Crystal record: Ti2NiPd5 (I4/mmm)

This crystal was built from TiPd3 (Pm-3m) by replacing 16.7% of the Pd by Ni in an ordered pattern.

We optimised the atoms and lattice with plane-wave r2SCAN in VASP, keeping the symmetry. We then ran RPA@r2SCAN (VASP) on the result. For comparison we relaxed it with PBEsol (VASP).

Computing times, on virtual CPUs of a shared Intel Xeon server
Method | k-points | One run
r2SCAN (VASP) | 10×10×10 | not given
r2SCAN (GPAW) | 10×10×10 | 7 min on 8 CPUs
PBEsol (VASP) | 10×10×10 | not given
RPA@r2SCAN (VASP) | n/a | not given
PBEsol+DMFT (w2dynamics) | 10×10×10 | not given
One run is the wall time to compute the 8-atom cell from scratch, at fixed geometry with those k-points, plus any analysis of its bands, orbitals and charges, which differs between methods. The RPA's time for a cell covers about twenty starts of its program, on the primitive cell and several k-meshes, which count as one run. DMFT's k-points and times are for primitive cells, which can have fewer atoms, and one run covers its bands and all the iterations of its loop.

The properties listed below are for a state with no moment on Ni. The RPA's numerical error is about 5 meV per atom in a crystal with a clear gap and 15 in one without, or at times three times that, so it doesn't resolve smaller differences. Its formation energies count from magnetic elements whose own energies can be 0.1 to 0.2 eV per atom off. The density of states is a broadened average over interpolated bands, and can be 20% or more from the value at the Fermi level itself. A review of the runs doubts the density of states, as the average over energy may be far from the value at the Fermi level itself, and can even change the other way.

The crystal is tetragonal (I4/mmm). Its primitive cell in extended XYZ format, in Å:
8
Lattice="3.8294 0 3.8649 0 3.8649 3.8649 -3.8294 0 3.8649" pbc="T T T"
Ti 0 0 0
Ti 0 0 3.865
Ni 0 1.932 1.932
Pd 0 1.932 5.797
Pd 1.915 0 1.932
Pd -1.915 0 1.932
Pd -1.915 1.932 3.865
Pd 1.915 1.932 3.865

Property | Method and value
Formation energy (eV/atom) | r2SCAN gives −0.596, PBEsol gives −0.618, RPA@r2SCAN gives −0.615
Volume per atom (Å³) | r2SCAN gives 14.30, PBEsol gives 13.97
Density of states within 0.4 eV of E_F (states/eV per atom) | r2SCAN gives 0.79, PBEsol gives 0.85

It has no band gap in r2SCAN, and the states at the Fermi level are mainly Ti d. Dynamical mean-field theory (PBEsol+DMFT in w2dynamics; U = 8.5 eV and J = 0.93 eV on Ni d; U = 5.1 eV and J = 0.7 eV on Pd d; U = 3.7 eV and J = 0.57 eV on Ti d) describes the paramagnet at 600 K. Such results depend on U and J. The paramagnet is a Fermi liquid. It has a mass enhancement of 1.2 and no large unscreened d moment.

At 0 K, the machine-learned potential MACE-MPA-0 finds no imaginary vibration in a supercell of 64 atoms. Its r2SCAN energy of mixing from TiPd3 and TiNi3 in the Pm-3m structure is +31 meV/atom. In RPA@r2SCAN (VASP), at the r2SCAN geometry, this crystal's energy of mixing from TiPd3 and TiNi3 in the Pm-3m structure is 11.1 meV/atom.